Computed properties of ScAg3As2O8 (C2/m)

The starting structure is a calculated one, made by putting other elements into a structure from the Materials Project or the Crystallography Open Database and relaxing it with the learned potential PET-OMat.

How was it computed?
HSE06: hybrid DFT (VASP), gave the structure
r2SCAN: meta-GGA DFT (VASP), relaxed for itself
MACE-MPA-0: machine-learned potential, relaxed for itself

Computing times, on virtual CPUs of a shared Intel Xeon server
Method | k-points | One run
HSE06 (VASP) | 3×3×2 | 9.3 min on 16 CPUs
r2SCAN (VASP) | 5×5×4 | 4.5 min on 2 CPUs
MS2 (VASP) | 5×5×4 | 13 min on 1 CPU
v2-sregTM (VASP) | 5×5×4 | 6.5 min on 1 CPU
DD-PBE0 (VASP) | 3×3×2 | 4.5 min on 16 CPUs
MACE-MPA-0 | n/a | under 1 s on 1 CPU
One run is the wall time to compute the 14-atom cell from scratch, at fixed geometry with those k-points, plus any analysis of its bands, orbitals and charges, which differs between methods. One run of DD-PBE0 (VASP) leaves out the run for its permittivity. Semilocal runs correct the energies, forces and stresses of HSE06 (VASP) for a coarse k-mesh, and a single run's time leaves them out.

The HSE06 k-mesh is coarse, which can put its gap about 0.05 eV off.

What does the calculation predict?
Property | HSE06 | r2SCAN | MACE-MPA-0
Band gap (eV) | 2.68 | 1.33 | n/a
Formation energy (eV/atom) | −1.430 | −1.501 | −1.444
Volume per atom (Å³) | 13.60 | 13.41 | 14.18
Harmonic-mean electron mass (m_e) | 0.387 | 0.379 | n/a

In HSE06 the gap is indirect; the conduction edge is mainly Ag s and O s.

What is known of its stability?
At 0 K, MACE-MPA-0 finds it unstable, with imaginary vibration at the zone centre (down to 42i cm⁻¹).

Where are the atoms?
The crystal is monoclinic (C2/m). Its primitive cell in POSCAR format:
ScAg3As2O8
1.0
0.3609 -2.8918 4.537
0.3609 2.8918 4.537
-7.2542 0 0.0552
O Sc As Ag
8 1 2 3
Direct
0.2266 0.2266 0.4633
0.7734 0.7734 0.5367
0.242 0.242 0.0856
0.758 0.758 0.9144
0.7797 0.3107 0.6985
0.2203 0.6893 0.3015
0.6893 0.2203 0.3015
0.3107 0.7797 0.6985
0 0 0.5
0.3408 0.3408 0.2903
0.6592 0.6592 0.7097
0 0 0
0.326 0.326 0.7988
0.674 0.674 0.2012

Sc has 6 O at 2.10 to 2.13 Å; As has 4 O at 1.68 to 1.71 Å.